Relaxed structures from a DFT study of SnO2 (P42/mnm) with P on 4.17% of the Sn sites (1.1×10²¹ cm⁻³); periodic array of neutral dopants, at the undoped r2SCAN lattice

They can include metastable forms, forms that only their symmetry keeps from distorting, and reference structures, such as a clean host or a free molecule. Many lattices were held, and may come from another functional.

A doped cell (48 O, 1 P and 23 Sn atoms), relaxed in r2SCAN on the undoped crystal's lattice:
72
Lattice="0 9.5187 0 -9.5187 0 0 4.7593 4.7593 9.6027" pbc="T T T"
Sn -4.758 4.758 -0.001
O -8.039 6.177 -0.001
O -0.833 0.832 1.317
O -8.682 8.681 1.319
O -5.71 0.903 1.592
Sn -7.184 2.331 1.586
Sn -2.364 2.364 1.569
O -8.612 3.806 1.591
O -3.831 3.832 1.6
O -5.684 5.684 1.6
O -0.903 5.71 1.591
Sn -7.151 7.152 1.569
Sn -2.331 7.185 1.586
O -3.805 8.613 1.591
Sn 0.003 9.516 3.12
O -6.228 3.287 3.188
O -1.42 3.256 3.172
Sn -4.757 4.758 3.213
Sn 0.002 4.758 3.192
O -3.287 6.228 3.188
O 1.425 6.258 3.172
O -6.258 8.094 3.173
O -1.43 8.085 3.188
Sn -4.757 9.517 3.192
O -3.256 10.94 3.172
O 1.433 10.949 3.188
Sn -7.137 2.378 4.8
O -3.833 3.834 4.832
O 0.925 3.835 4.8
O -5.68 5.682 4.833
O -0.922 5.681 4.8
Sn -7.137 7.137 4.8
Sn -2.378 7.137 4.8
O -3.835 8.594 4.8
O 0.925 8.593 4.769
O -5.68 10.44 4.8
O -0.922 10.44 4.768
Sn -2.377 11.896 4.8
O -6.19 3.326 6.411
O -1.498 3.334 6.428
Sn 0.002 4.757 6.407
O -3.326 6.19 6.411
O 1.502 6.181 6.428
O -6.181 8.016 6.429
O -1.469 8.046 6.412
Sn -4.758 9.517 6.407
Sn 0.002 9.517 6.388
O -3.334 11.017 6.428
O 1.473 10.988 6.411
Sn -4.757 4.758 6.48
O -0.951 5.662 8.008
Sn -2.425 7.09 8.013
Sn 2.395 7.123 8.031
O -3.853 8.565 8.008
O 0.928 8.591 8.001
O -0.924 10.443 8.001
O 3.857 10.469 8.008
Sn -2.392 11.911 8.031
Sn 2.428 11.944 8.014
O 0.954 13.372 8.008
O 3.926 5.592 8.282
O -3.922 13.441 8.281
P -4.759 4.758 9.601
Sn 0.001 4.758 9.601
O -3.477 6.038 9.601
O 1.42 6.236 9.602
O -1.506 8.008 9.601
O 3.284 8.098 9.601
Sn -4.758 9.517 9.601
O 1.51 11.026 9.601
O -1.417 12.799 9.601
O 3.482 12.996 9.601
